Crystal record: Zr4InSnN2 (P-6m2)

This crystal was derived from Zr4InGeN2 (P-6m2) by replacing Ge by Sn.

How was it computed?
The DFT code relaxed the cell in r2SCAN, with the DFT code's soft PAW datasets, plane waves to 500 eV, Gaussian smearing of 0.1 eV. A copy was also relaxed with the hybrid HSE06 and PBEsol.

Computing times, on virtual CPUs of a shared AMD EPYC server
Method | k-points | One run
r2SCAN | 13×13×3 | 55 s on 1 CPU
PBEsol | 13×13×3 | 32 s on 1 CPU
r2SCAN+D3(BJ)-ATM | 13×13×3 | 32 s on 1 CPU
HSE06 | 11×11×3 | 39 s on 6 CPUs
One run is the wall time to compute the 8-atom cell from scratch, at fixed geometry with those k-points, plus any analysis of its bands, orbitals and charges, which differs between methods.

The resistivity is only the part that phonons cause in a perfect, ordered crystal, by the Boltzmann equation with harmonic phonons and no thermal expansion. In tests, half of 74 compounds measured 1.1 to 2 times r2SCAN's value, or 1.2 to 2.1 times PBEsol's, in part from their defects. A quarter measured more, carbides often several times as much, and a few about a third less than was computed. The mean over directions is the inverse of the mean conductivity, and is near a polycrystal's value. HSE06 tends to make a metal's bands too wide and its moments too large, so a GGA is often nearer to measurement.

Where are the atoms?
{"space_group": "P-6m2 (No. 187)", "abc_angstrom": [3.293, 3.293, 14.803], "angles": [90, 90, 120], "sites": [["N", "2h", 0.3333, 0.6667, 0.2507], ["Sn", "1b", 0, 0, 0.5], ["Zr", "2i", 0.6667, 0.3333, 0.3377], ["Zr", "2g", 0, 0, 0.1677], ["In", "1e", 0.6667, 0.3333, 0]]}

What does the calculation predict?
Property | Method and value
Formation energy (eV/atom) | r2SCAN gives −1.228, HSE06 gives −1.200, PBEsol gives −1.250
Volume per atom (Å³) | r2SCAN gives 17.37, HSE06 gives 17.18, PBEsol gives 16.94
Resistivity from phonons at 300 K (mean over directions), in μΩ cm | r2SCAN gives 30.6, PBEsol gives 25.0
Bulk modulus (GPa) | HSE06 gives 149, PBEsol gives 150

It has no band gap in r2SCAN, and the states at the Fermi level are mainly Zr d. It has none in HSE06 either.

What is known of its stability?
At 0 K, r2SCAN finds no imaginary vibration in a supercell of 400 atoms.